Relaxed structures from a DFT study of interstitial C in HfO2 (Pca21)

They can include metastable forms and reference structures, such as a clean host or a free molecule. Learned potentials proposed many of the starting structures, and made any amorphous part.

A periodic cell (CHf32O64, charge +2), relaxed in r2SCAN:
97
Lattice="10.4923 0 0 5.2462 -10.0601 0 5.2462 0 -10.1175" pbc="T T T"
Hf 10.661 -3.869 -10.101
O 19.737 -9.909 -8.898
O 11.866 -0.264 -8.866
O 6.636 -0.035 -8.914
O 14.549 -9.874 -8.847
O 11.886 -5.286 -8.787
O 17.165 -5.264 -8.848
O 9.224 -4.883 -8.833
O 14.53 -4.854 -8.847
C 10.15 -8.034 -8.599
O 16.544 -7.87 -8.317
O 8.982 -7.401 -8.306
O 13.777 -7.23 -8.293
O 11.163 -2.947 -8.253
O 5.945 -2.842 -8.336
O 13.815 -2.166 -8.316
O 8.553 -2.147 -8.284
Hf 18.097 -9.026 -7.553
O 11.008 -7.934 -7.628
Hf 15.571 -6.202 -7.575
Hf 7.646 -3.832 -7.6
Hf 12.992 -3.837 -7.566
Hf 5.093 -1.159 -7.604
Hf 10.313 -1.222 -7.591
Hf 13.04 -8.949 -7.544
Hf 10.348 -5.875 -7.353
O 6.493 -0.196 -6.351
O 14.364 -9.887 -6.332
O 9.12 -9.828 -6.346
O 6.464 -5.209 -6.327
O 14.352 -4.839 -6.319
O 9.071 -4.736 -6.282
O 11.719 -0.192 -6.35
O 11.768 -5.129 -6.222
O 7.202 -7.883 -5.801
O 15.074 -7.196 -5.78
O 7.163 -2.85 -5.792
O 12.438 -2.815 -5.764
O 4.567 -2.158 -5.813
O 12.505 -7.918 -5.675
O 9.817 -2.135 -5.734
O 9.823 -7.036 -5.606
Hf 10.7 -8.83 -5.081
Hf 5.432 -3.837 -5.053
Hf 8.031 -1.174 -5.058
Hf 13.345 -1.162 -5.053
Hf 15.925 -8.88 -5.043
Hf 8.029 -6.2 -5
Hf 13.329 -6.197 -5.012
Hf 10.697 -3.774 -4.955
O 14.526 -9.861 -3.828
O 9.312 -9.844 -3.807
O 6.663 -5.206 -3.774
O 11.935 -5.203 -3.753
O 9.286 -4.815 -3.765
O 14.554 -4.825 -3.785
O 6.656 -0.176 -3.813
O 11.924 -0.182 -3.85
O 3.355 -2.156 -3.261
O 8.58 -2.187 -3.266
O 5.956 -7.923 -3.224
O 11.193 -7.886 -3.23
O 8.549 -7.178 -3.201
O 13.84 -7.184 -3.247
O 11.236 -2.858 -3.202
O 5.971 -2.845 -3.246
Hf 7.747 -8.915 -2.558
Hf 12.929 -8.865 -2.567
Hf 10.308 -1.19 -2.593
Hf 5.097 -6.2 -2.538
Hf 10.317 -6.198 -2.532
Hf 7.703 -3.862 -2.511
Hf 12.987 -3.834 -2.516
Hf 5.097 -1.162 -2.531
O 14.311 -9.929 -1.354
O 1.298 -0.319 -1.368
O 9.105 -9.864 -1.262
O 11.726 -5.237 -1.262
O 3.856 -4.832 -1.265
O 9.09 -4.845 -1.252
O 6.476 -0.189 -1.274
O 6.46 -5.234 -1.233
O 4.48 -7.218 -0.824
O 7.13 -7.908 -0.724
O 12.427 -7.897 -0.713
O 9.786 -7.205 -0.7
O 1.951 -2.9 -0.673
O 7.154 -2.888 -0.688
O 4.55 -2.177 -0.707
O 9.791 -2.179 -0.745
Hf 5.379 -8.973 -0.333
Hf 13.258 -6.154 -0.096
Hf 10.678 -8.895 -0.014
Hf 8.046 -6.222 -0.002
Hf 10.662 -3.857 -0.013
Hf 2.801 -1.168 -0.004
Hf 8.036 -1.208 -0.029

A periodic cell (CHf32O64, charge +4), relaxed in r2SCAN:
97
Lattice="10.4923 0 0 5.2462 -10.0601 0 5.2462 0 -10.1175" pbc="T T T"
O 19.775 -9.81 -8.861
O 14.477 -4.972 -8.932
O 11.893 -0.212 -8.852
O 6.625 -0.124 -8.855
O 14.541 -9.866 -8.803
O 11.919 -5.707 -8.808
O 17.158 -5.189 -8.834
O 9.266 -4.786 -8.84
C 12.213 -6.913 -8.452
O 13.442 -7.283 -8.364
O 16.365 -7.861 -8.329
O 8.552 -7.204 -8.292
O 11.231 -3.016 -8.336
O 5.917 -2.844 -8.311
O 8.571 -2.13 -8.306
O 13.806 -2.146 -8.329
O 11.266 -7.745 -8.205
Hf 18.141 -8.894 -7.575
Hf 15.65 -6.134 -7.55
Hf 7.642 -3.775 -7.578
Hf 10.367 -1.254 -7.58
Hf 5.029 -1.156 -7.604
Hf 13.023 -9.208 -7.419
Hf 9.998 -6.067 -7.392
Hf 12.996 -3.737 -7.449
O 11.632 -5.184 -6.382
O 14.372 -10.015 -6.259
O 9.085 -9.844 -6.335
O 6.392 -5.195 -6.287
O 14.295 -4.892 -6.339
O 8.924 -4.841 -6.27
O 6.461 -0.252 -6.319
O 11.699 -0.19 -6.323
O 14.963 -7.29 -5.915
O 7.127 -7.868 -5.791
O 12.402 -7.929 -5.835
O 7.13 -2.857 -5.755
O 12.408 -2.816 -5.775
O 9.778 -2.254 -5.814
O 4.484 -2.19 -5.84
O 9.72 -7.192 -5.693
Hf 10.67 -8.887 -5.045
Hf 15.913 -8.889 -5.036
Hf 13.295 -6.254 -5.047
Hf 10.662 -3.854 -5.012
Hf 5.379 -3.813 -5.023
Hf 8.05 -1.253 -4.972
Hf 13.294 -1.117 -5.035
Hf 7.952 -6.225 -4.934
O 14.542 -9.881 -3.778
O 9.274 -9.823 -3.789
O 11.937 -5.211 -3.822
O 9.293 -4.852 -3.826
O 14.527 -4.851 -3.799
O 6.656 -0.177 -3.803
O 11.913 -0.166 -3.784
O 6.629 -5.177 -3.749
O 11.235 -7.865 -3.3
O 5.985 -7.842 -3.282
O 13.865 -7.22 -3.284
O 11.226 -2.858 -3.254
O 5.961 -2.804 -3.256
O 3.359 -2.155 -3.27
O 8.617 -2.174 -3.228
O 8.56 -7.124 -3.111
Hf 10.419 -6.166 -2.597
Hf 7.704 -8.866 -2.505
Hf 12.954 -8.884 -2.538
Hf 5.075 -6.192 -2.51
Hf 7.675 -3.802 -2.543
Hf 12.973 -3.836 -2.538
Hf 10.358 -1.177 -2.532
Hf 5.077 -1.119 -2.542
O 9.185 -4.727 -1.374
O 14.354 -9.854 -1.282
O 11.742 -5.211 -1.271
O 3.857 -4.824 -1.264
O 1.229 -0.174 -1.277
O 6.481 -0.187 -1.275
O 9.09 -9.842 -1.242
O 6.501 -5.18 -1.224
O 9.832 -7.19 -0.755
O 7.133 -7.852 -0.694
O 12.418 -7.886 -0.726
O 4.541 -7.192 -0.706
O 1.929 -2.832 -0.721
O 7.151 -2.847 -0.72
O 4.527 -2.132 -0.731
O 9.806 -2.13 -0.694
Hf 8.211 -6.127 -0.335
Hf 5.353 -8.942 -0.111
Hf 5.347 -3.771 -0.066
Hf 10.692 -8.903 -0.003
Hf 13.277 -6.19 -0.004
Hf 10.695 -3.828 -0.014
Hf 8.043 -1.163 -0.027
Hf 2.782 -1.136 0

A periodic cell (CHf32O64), relaxed in r2SCAN:
97
Lattice="10.4923 0 0 5.2462 -10.0601 0 5.2462 0 -10.1175" pbc="T T T"
Hf 13.258 -6.221 -10.11
Hf 18.561 -6.225 -10.106
Hf 10.667 -3.87 -10.097
Hf 15.914 -3.874 -10.115
Hf 8.046 -1.178 -10.106
O 19.779 -9.897 -8.937
O 11.907 -0.207 -8.863
O 6.659 -0.068 -8.885
O 14.551 -9.883 -8.844
C 10.68 -7.593 -8.755
O 11.957 -5.152 -8.812
O 17.157 -5.238 -8.842
O 14.55 -4.861 -8.845
O 9.24 -4.78 -8.846
O 16.439 -7.897 -8.303
O 8.611 -7.241 -8.291
O 13.741 -7.226 -8.289
O 11.199 -2.865 -8.284
O 5.958 -2.825 -8.331
O 13.835 -2.16 -8.315
O 8.559 -2.131 -8.264
Hf 18.181 -8.909 -7.602
O 11.133 -7.948 -7.564
Hf 15.577 -6.203 -7.583
Hf 7.672 -3.839 -7.594
Hf 12.992 -3.826 -7.561
Hf 10.348 -1.191 -7.579
Hf 5.099 -1.125 -7.621
Hf 13.043 -8.961 -7.518
Hf 10.315 -6.007 -7.439
O 9.126 -9.832 -6.365
O 14.38 -9.896 -6.316
O 6.446 -5.211 -6.327
O 11.758 -5.167 -6.258
O 9.041 -4.775 -6.286
O 14.351 -4.834 -6.32
O 6.517 -0.245 -6.322
O 11.736 -0.185 -6.342
O 7.193 -7.885 -5.787
O 15.061 -7.204 -5.793
O 7.164 -2.865 -5.764
O 12.425 -2.827 -5.757
O 4.553 -2.159 -5.811
O 9.816 -2.161 -5.742
O 12.534 -7.975 -5.605
O 9.809 -7.09 -5.6
Hf 15.937 -8.89 -5.058
Hf 10.706 -8.85 -5.08
Hf 5.423 -3.838 -5.058
Hf 13.328 -1.156 -5.07
Hf 8.031 -6.201 -5.019
Hf 13.311 -6.201 -5.038
Hf 10.686 -3.828 -4.994
Hf 8.041 -1.187 -5.046
O 9.308 -9.86 -3.815
O 14.546 -9.881 -3.819
O 6.659 -5.21 -3.782
O 11.924 -5.224 -3.761
O 9.29 -4.831 -3.762
O 14.538 -4.834 -3.792
O 6.667 -0.188 -3.791
O 11.924 -0.192 -3.832
O 5.962 -7.91 -3.259
O 13.822 -7.193 -3.284
O 3.34 -2.171 -3.254
O 8.579 -2.207 -3.262
O 11.177 -7.905 -3.209
O 8.547 -7.183 -3.196
O 5.957 -2.853 -3.241
O 11.223 -2.881 -3.219
Hf 10.309 -1.214 -2.577
Hf 7.725 -8.904 -2.548
Hf 12.936 -8.86 -2.549
Hf 5.066 -6.218 -2.545
Hf 10.317 -6.207 -2.51
Hf 7.696 -3.874 -2.514
Hf 12.973 -3.865 -2.501
Hf 5.085 -1.169 -2.528
O 14.277 -9.965 -1.351
O 9.084 -9.874 -1.263
O 3.852 -4.869 -1.253
O 1.266 -0.303 -1.342
O 6.446 -0.196 -1.266
O 6.441 -5.254 -1.238
O 11.708 -5.235 -1.25
O 9.067 -4.855 -1.248
O 4.414 -7.315 -0.926
O 7.124 -7.913 -0.746
O 12.39 -7.899 -0.708
O 9.764 -7.209 -0.692
O 1.947 -2.892 -0.682
O 7.156 -2.879 -0.718
O 4.541 -2.179 -0.706
O 9.794 -2.197 -0.738
Hf 5.345 -9.004 -0.257
Hf 10.664 -8.893 -0.007
Hf 8.027 -1.199 -0.014

A periodic cell (CHf32O64, charge -2), relaxed in r2SCAN:
97
Lattice="10.4923 0 0 5.2462 -10.0601 0 5.2462 0 -10.1175" pbc="T T T"
Hf 10.664 -3.834 -10.102
Hf 13.004 -6.508 -9.747
O 14.499 -9.858 -8.885
O 19.769 -9.827 -8.925
O 17.153 -5.214 -8.852
O 9.272 -4.824 -8.872
O 6.612 -0.251 -8.89
O 11.896 -0.166 -8.883
C 11.414 -7.693 -8.779
O 11.915 -5.035 -8.805
O 14.509 -4.887 -8.832
O 16.452 -7.882 -8.304
O 8.573 -7.166 -8.29
O 5.926 -2.881 -8.263
O 11.211 -2.791 -8.294
O 8.569 -2.156 -8.306
O 13.831 -2.13 -8.313
O 13.897 -7.21 -8.009
Hf 18.214 -8.876 -7.626
Hf 10.349 -6.19 -7.552
Hf 15.621 -6.17 -7.561
Hf 7.699 -3.842 -7.598
Hf 12.997 -3.806 -7.564
Hf 5.095 -1.126 -7.633
Hf 10.324 -1.144 -7.6
Hf 12.914 -8.941 -7.535
O 10.964 -8.175 -7.47
O 9.106 -9.868 -6.361
O 11.747 -0.197 -6.371
O 14.38 -9.871 -6.339
O 11.762 -5.251 -6.304
O 6.504 -5.207 -6.305
O 9.108 -4.791 -6.331
O 14.378 -4.798 -6.305
O 6.525 -0.282 -6.304
O 7.217 -7.901 -5.793
O 7.198 -2.878 -5.751
O 12.424 -2.867 -5.755
O 4.56 -2.165 -5.787
O 9.822 -2.162 -5.765
O 15.131 -7.134 -5.692
O 12.558 -7.987 -5.552
O 9.812 -7.091 -5.613
Hf 15.93 -8.887 -5.097
Hf 10.706 -8.841 -5.106
Hf 10.679 -3.884 -5.05
Hf 8.066 -1.181 -5.051
Hf 13.316 -1.169 -5.09
Hf 8.053 -6.184 -5.047
Hf 13.338 -6.197 -5.04
Hf 5.444 -3.835 -5.044
O 9.308 -9.869 -3.853
O 11.902 -0.211 -3.863
O 14.54 -9.882 -3.826
O 6.67 -5.219 -3.764
O 11.917 -5.216 -3.783
O 9.28 -4.849 -3.797
O 14.547 -4.832 -3.781
O 6.662 -0.188 -3.796
O 5.926 -7.916 -3.317
O 3.315 -2.165 -3.253
O 11.139 -7.9 -3.192
O 8.55 -7.191 -3.246
O 13.803 -7.167 -3.235
O 11.19 -2.881 -3.243
O 5.943 -2.849 -3.239
O 8.562 -2.204 -3.244
Hf 7.701 -8.908 -2.623
Hf 12.909 -8.848 -2.561
Hf 5.077 -1.157 -2.551
Hf 10.294 -1.212 -2.564
Hf 5.091 -6.222 -2.528
Hf 10.241 -6.199 -2.455
Hf 7.704 -3.897 -2.466
Hf 12.943 -3.865 -2.518
O 14.254 -9.928 -1.35
O 1.253 -0.274 -1.356
O 9.06 -9.862 -1.306
O 3.828 -4.84 -1.264
O 9.153 -4.739 -1.295
O 6.421 -0.176 -1.278
O 11.71 -5.252 -1.248
O 6.405 -5.215 -1.215
O 7.072 -7.875 -0.986
O 4.433 -7.272 -0.858
O 12.368 -7.88 -0.719
O 1.915 -2.889 -0.701
O 7.155 -2.831 -0.724
O 4.532 -2.157 -0.729
O 9.806 -2.139 -0.691
O 9.662 -7.199 -0.617
Hf 5.417 -8.94 -0.206
Hf 10.64 -8.862 -0.014
Hf 13.306 -6.204 -0.006
Hf 10.619 -3.895 -0.001
Hf 2.785 -1.179 -0.03
Hf 8.026 -1.153 -0.02

A periodic cell (CHf32O64, charge -1, atomic moments summing to 0.7 μB), relaxed in r2SCAN:
97
Lattice="10.4923 0 0 5.2462 -10.0601 0 5.2462 0 -10.1175" pbc="T T T"
Hf 18.555 -6.218 -10.1
Hf 15.882 -3.889 -10.104
Hf 10.672 -3.846 -10.082
Hf 13.153 -6.318 -9.996
O 14.517 -9.868 -8.877
O 19.795 -9.828 -8.92
O 9.271 -4.807 -8.85
O 6.637 -0.195 -8.886
O 11.911 -0.178 -8.879
C 11.279 -7.586 -8.776
O 17.16 -5.223 -8.847
O 11.988 -5.02 -8.839
O 14.559 -4.86 -8.817
O 16.434 -7.897 -8.299
O 8.561 -7.167 -8.259
O 5.945 -2.854 -8.303
O 11.206 -2.806 -8.281
O 8.568 -2.149 -8.293
O 13.839 -2.132 -8.326
O 13.801 -7.195 -8.173
Hf 18.206 -8.881 -7.613
Hf 15.589 -6.195 -7.567
Hf 7.687 -3.84 -7.592
Hf 13 -3.807 -7.558
Hf 10.334 -1.157 -7.59
Hf 5.096 -1.128 -7.626
Hf 12.962 -8.954 -7.548
O 11.062 -8.06 -7.484
Hf 10.299 -6.135 -7.49
O 9.114 -9.853 -6.363
O 11.739 -0.187 -6.362
O 14.365 -9.877 -6.342
O 6.467 -5.211 -6.313
O 11.74 -5.222 -6.298
O 9.07 -4.779 -6.294
O 14.352 -4.823 -6.302
O 6.515 -0.265 -6.313
O 7.195 -7.894 -5.784
O 7.17 -2.87 -5.763
O 12.413 -2.853 -5.75
O 4.543 -2.175 -5.81
O 9.812 -2.156 -5.752
O 15.081 -7.174 -5.747
O 12.545 -7.987 -5.563
O 9.796 -7.092 -5.595
Hf 15.923 -8.889 -5.083
Hf 10.704 -8.848 -5.09
Hf 8.046 -1.185 -5.053
Hf 13.316 -1.17 -5.085
Hf 8.032 -6.192 -5.026
Hf 13.311 -6.202 -5.033
Hf 10.672 -3.863 -5.028
Hf 5.423 -3.845 -5.048
O 11.901 -0.214 -3.856
O 9.306 -9.878 -3.844
O 14.531 -9.883 -3.828
O 6.66 -5.217 -3.764
O 11.91 -5.226 -3.776
O 9.281 -4.829 -3.752
O 14.538 -4.841 -3.781
O 6.657 -0.192 -3.795
O 5.936 -7.915 -3.3
O 3.325 -2.174 -3.254
O 8.563 -2.201 -3.253
O 11.154 -7.911 -3.19
O 8.553 -7.199 -3.239
O 13.808 -7.181 -3.237
O 5.944 -2.858 -3.244
O 11.199 -2.883 -3.233
Hf 7.719 -8.918 -2.615
Hf 12.929 -8.866 -2.552
Hf 10.299 -1.212 -2.576
Hf 5.072 -6.227 -2.525
Hf 10.269 -6.215 -2.48
Hf 7.693 -3.883 -2.482
Hf 12.947 -3.87 -2.51
Hf 5.082 -1.17 -2.541
O 9.079 -9.875 -1.298
O 14.297 -9.932 -1.34
O 11.671 -5.231 -1.252
O 3.816 -4.862 -1.254
O 1.255 -0.281 -1.35
O 6.448 -0.186 -1.278
O 6.396 -5.23 -1.221
O 9.017 -4.884 -1.218
O 7.144 -7.893 -0.94
O 4.459 -7.286 -0.845
O 12.391 -7.89 -0.708
O 1.926 -2.891 -0.693
O 7.148 -2.833 -0.73
O 4.538 -2.168 -0.72
O 9.786 -2.195 -0.737
O 9.731 -7.213 -0.646
Hf 5.443 -8.959 -0.204
Hf 10.66 -8.888 -0.012
Hf 2.8 -1.192 -0.021
Hf 8.037 -1.165 -0.022

A periodic cell (CHf32O64, charge +1, atomic moments summing to 0.7 μB), relaxed in r2SCAN:
97
Lattice="10.4923 0 0 5.2462 -10.0601 0 5.2462 0 -10.1175" pbc="T T T"
Hf 10.663 -3.864 -10.101
O 14.543 -9.875 -8.851
O 19.732 -9.949 -8.944
O 9.238 -4.875 -8.852
O 11.865 -0.265 -8.871
O 6.636 -0.037 -8.894
O 17.176 -5.264 -8.846
O 11.924 -5.237 -8.794
O 14.549 -4.864 -8.85
C 10.266 -7.828 -8.587
O 16.528 -7.883 -8.317
O 8.922 -7.421 -8.258
O 13.765 -7.228 -8.289
O 11.167 -2.931 -8.253
O 5.955 -2.84 -8.338
O 8.555 -2.15 -8.292
O 13.822 -2.182 -8.321
Hf 18.131 -9.02 -7.583
Hf 15.578 -6.209 -7.582
Hf 7.665 -3.843 -7.599
Hf 12.998 -3.839 -7.564
Hf 10.317 -1.215 -7.592
Hf 5.091 -1.145 -7.624
Hf 13.022 -8.941 -7.525
O 11.012 -7.982 -7.477
Hf 10.369 -5.923 -7.392
O 9.119 -9.848 -6.363
O 14.37 -9.89 -6.334
O 6.466 -5.214 -6.332
O 9.076 -4.752 -6.298
O 14.366 -4.838 -6.325
O 6.509 -0.238 -6.34
O 11.727 -0.2 -6.347
O 11.784 -5.148 -6.23
O 7.213 -7.889 -5.809
O 15.078 -7.197 -5.788
O 7.174 -2.865 -5.783
O 12.437 -2.825 -5.758
O 4.562 -2.161 -5.815
O 9.814 -2.144 -5.738
O 12.545 -7.956 -5.618
O 9.833 -7.016 -5.542
Hf 15.936 -8.884 -5.058
Hf 10.703 -8.822 -5.111
Hf 5.435 -3.836 -5.061
Hf 8.034 -1.175 -5.057
Hf 13.339 -1.161 -5.06
Hf 8.031 -6.199 -5.009
Hf 13.331 -6.195 -5.022
Hf 10.693 -3.796 -4.976
O 14.532 -9.861 -3.832
O 9.305 -9.836 -3.823
O 6.661 -5.2 -3.779
O 11.927 -5.207 -3.756
O 9.28 -4.803 -3.765
O 14.548 -4.823 -3.795
O 6.654 -0.174 -3.813
O 11.921 -0.184 -3.839
O 5.958 -7.906 -3.257
O 13.83 -7.175 -3.256
O 3.347 -2.152 -3.258
O 8.57 -2.178 -3.255
O 11.181 -7.893 -3.216
O 8.533 -7.166 -3.182
O 11.226 -2.859 -3.215
O 5.962 -2.842 -3.247
Hf 7.726 -8.904 -2.55
Hf 12.928 -8.858 -2.571
Hf 10.309 -1.183 -2.584
Hf 5.089 -6.202 -2.547
Hf 10.308 -6.202 -2.536
Hf 7.699 -3.86 -2.512
Hf 12.977 -3.835 -2.519
Hf 5.091 -1.151 -2.542
O 14.304 -9.927 -1.357
O 9.095 -9.865 -1.27
O 11.723 -5.238 -1.259
O 9.08 -4.85 -1.251
O 3.85 -4.833 -1.272
O 1.272 -0.294 -1.343
O 6.468 -0.19 -1.279
O 6.447 -5.241 -1.235
O 4.444 -7.243 -0.872
O 9.789 -2.191 -0.752
O 7.121 -7.906 -0.729
O 12.419 -7.901 -0.704
O 9.782 -7.207 -0.696
O 1.946 -2.891 -0.686
O 7.152 -2.894 -0.694
O 4.547 -2.171 -0.708
Hf 5.349 -8.956 -0.264
Hf 13.277 -6.167 -0.082
Hf 10.673 -8.895 -0.017
Hf 8.032 -6.227 -0.002
Hf 10.662 -3.861 -0.011
Hf 2.798 -1.161 -0.003
Hf 8.037 -1.201 -0.035

A periodic cell (CHf32O64, charge +3, atomic moments summing to 0.8 μB), relaxed in r2SCAN:
97
Lattice="10.4923 0 0 5.2462 -10.0601 0 5.2462 0 -10.1175" pbc="T T T"
Hf 15.935 -8.884 -10.11
Hf 10.67 -3.875 -10.111
O 17.18 -5.26 -8.855
O 14.537 -4.817 -8.85
O 6.642 -0.066 -8.946
O 14.555 -9.88 -8.832
O 11.918 -5.242 -8.811
O 9.269 -4.901 -8.848
O 11.918 -0.217 -8.839
O 19.828 -9.616 -8.654
C 9.734 -8.308 -8.602
O 16.469 -7.871 -8.279
O 8.745 -7.421 -8.34
O 13.765 -7.217 -8.307
O 5.956 -2.86 -8.312
O 11.205 -2.893 -8.297
O 8.563 -2.171 -8.303
O 13.847 -2.053 -8.322
O 10.931 -7.955 -8.059
Hf 13.006 -8.94 -7.558
Hf 15.548 -6.19 -7.568
Hf 7.679 -3.856 -7.593
Hf 12.992 -3.795 -7.577
Hf 10.295 -1.223 -7.578
Hf 5.121 -1.229 -7.5
Hf 17.972 -8.99 -7.409
Hf 10.389 -5.967 -7.443
O 9.043 -9.875 -6.275
O 14.295 -9.881 -6.299
O 6.473 -5.229 -6.332
O 11.748 -5.119 -6.278
O 9.099 -4.798 -6.325
O 14.336 -4.836 -6.325
O 6.459 -0.172 -6.335
O 11.61 -0.182 -6.29
O 12.399 -7.845 -5.82
O 15.036 -7.2 -5.771
O 9.786 -7.146 -5.769
O 7.157 -2.855 -5.802
O 12.426 -2.804 -5.795
O 4.563 -2.191 -5.787
O 9.784 -2.164 -5.757
O 7.129 -7.881 -5.702
Hf 10.681 -8.849 -5.054
Hf 15.86 -8.869 -4.963
Hf 8.062 -6.191 -5.032
Hf 13.307 -6.199 -5.034
Hf 5.437 -3.879 -5.046
Hf 10.688 -3.795 -4.996
Hf 8.028 -1.196 -5.032
Hf 13.314 -1.183 -5.002
O 9.334 -9.871 -3.779
O 14.523 -9.894 -3.762
O 6.665 -5.241 -3.788
O 11.926 -5.206 -3.78
O 9.291 -4.831 -3.796
O 14.542 -4.833 -3.794
O 6.674 -0.174 -3.798
O 11.933 -0.171 -3.832
O 11.233 -7.875 -3.256
O 8.609 -7.195 -3.258
O 13.861 -7.214 -3.265
O 5.991 -2.862 -3.258
O 11.247 -2.849 -3.238
O 3.37 -2.163 -3.234
O 8.598 -2.195 -3.24
O 5.949 -7.955 -3.115
Hf 7.81 -8.918 -2.591
Hf 12.952 -8.877 -2.523
Hf 5.104 -6.186 -2.534
Hf 10.349 -6.194 -2.531
Hf 7.716 -3.882 -2.534
Hf 12.987 -3.848 -2.526
Hf 5.125 -1.181 -2.517
Hf 10.328 -1.208 -2.546
O 1.334 -0.288 -1.376
O 9.139 -9.856 -1.252
O 11.751 -5.225 -1.272
O 3.871 -4.825 -1.275
O 9.126 -4.821 -1.268
O 6.505 -0.19 -1.259
O 14.384 -9.87 -1.235
O 6.493 -5.219 -1.248
O 7.233 -7.884 -0.746
O 12.441 -7.884 -0.712
O 4.564 -7.168 -0.75
O 9.825 -7.181 -0.7
O 1.951 -2.884 -0.691
O 7.175 -2.868 -0.715
O 4.575 -2.176 -0.705
O 9.804 -2.155 -0.709
Hf 5.565 -8.897 -0.362
Hf 13.274 -6.152 -0.09
Hf 8.091 -6.171 0
Hf 10.692 -3.851 -0.014
Hf 2.831 -1.177 -0.01
Hf 8.012 -1.225 -0.045

A periodic cell (CHf32O64, charge +4), relaxed in r2SCAN:
97
Lattice="10.4923 0 0 5.2462 -10.0601 0 5.2462 0 -10.1175" pbc="T T T"
Hf 15.847 -8.977 -10.083
Hf 13.351 -6.164 -10.078
Hf 8.09 -1.264 -10.111
Hf 11.074 -8.94 -9.978
Hf 18.478 -6.029 -9.987
Hf 13.19 -1.311 -10.043
O 19.446 -9.292 -9.273
O 11.911 -5.226 -8.851
O 9.278 -4.816 -8.865
O 14.533 -9.897 -8.834
O 17.102 -5.169 -8.828
O 14.521 -4.802 -8.845
O 6.711 -0.223 -8.783
O 11.877 -0.198 -8.831
O 5.985 -2.875 -8.379
O 11.283 -2.828 -8.376
O 16.434 -7.87 -8.321
O 13.839 -7.189 -8.281
O 8.621 -2.2 -8.305
O 13.909 -2.057 -8.281
O 11.255 -7.899 -8.225
O 8.493 -7.043 -8.145
Hf 10.322 -6.194 -7.553
Hf 15.561 -6.19 -7.559
Hf 7.713 -3.855 -7.562
Hf 12.949 -3.85 -7.573
Hf 10.351 -1.2 -7.567
Hf 13.024 -8.868 -7.474
Hf 18.111 -8.806 -7.524
Hf 5.246 -1.4 -7.304
O 9.135 -9.917 -6.504
O 14.365 -9.894 -6.286
O 6.496 -5.222 -6.306
O 11.736 -5.22 -6.326
O 9.111 -4.813 -6.312
O 14.349 -4.827 -6.309
O 11.702 -0.169 -6.304
O 6.508 -0.15 -6.3
O 7.012 -2.745 -5.922
O 9.802 -7.191 -5.766
O 15.042 -7.203 -5.76
O 12.382 -2.843 -5.803
O 9.767 -2.211 -5.774
O 7.163 -7.917 -5.697
O 12.442 -7.924 -5.668
O 4.503 -2.214 -5.651
Hf 10.62 -8.897 -5.104
Hf 8.066 -6.21 -5.058
Hf 10.671 -3.89 -5.054
Hf 8.073 -1.214 -5.059
Hf 13.244 -1.163 -5.083
Hf 15.895 -8.893 -5.009
Hf 13.289 -6.199 -5.041
Hf 5.417 -3.934 -5.019
O 9.239 -9.874 -3.859
O 6.582 -0.275 -3.861
O 14.49 -9.921 -3.77
O 6.63 -5.272 -3.796
O 11.9 -5.235 -3.781
O 9.26 -4.852 -3.794
O 14.522 -4.869 -3.78
O 11.88 -0.225 -3.788
O 5.939 -7.942 -3.171
O 11.169 -7.918 -3.234
O 8.577 -7.209 -3.232
O 13.828 -7.231 -3.22
O 5.965 -2.914 -3.236
O 11.2 -2.898 -3.221
O 3.298 -2.184 -3.235
O 8.583 -2.208 -3.249
Hf 12.845 -8.955 -2.774
Hf 7.73 -8.923 -2.564
Hf 5.098 -6.212 -2.591
Hf 5.05 -1.215 -2.564
Hf 10.369 -1.246 -2.554
Hf 10.311 -6.209 -2.524
Hf 7.703 -3.9 -2.546
Hf 12.966 -3.891 -2.521
O 9.087 -9.909 -1.27
O 14.233 -9.589 -1.292
O 6.455 -5.31 -1.257
O 3.876 -4.971 -1.251
O 9.11 -4.831 -1.258
O 6.465 -0.171 -1.308
O 11.731 -5.279 -1.232
O 1.259 -0.244 -1.25
O 7.239 -7.875 -0.703
O 9.89 -7.223 -0.695
O 1.927 -2.92 -0.718
O 7.183 -2.931 -0.724
O 4.556 -2.225 -0.746
O 9.756 -2.046 -0.712
O 12.692 -8.048 -0.535
O 4.36 -7.518 -0.503
C 13.945 -8.606 -0.349
Hf 5.445 -3.905 -0.012
Hf 10.649 -3.824 -0.022
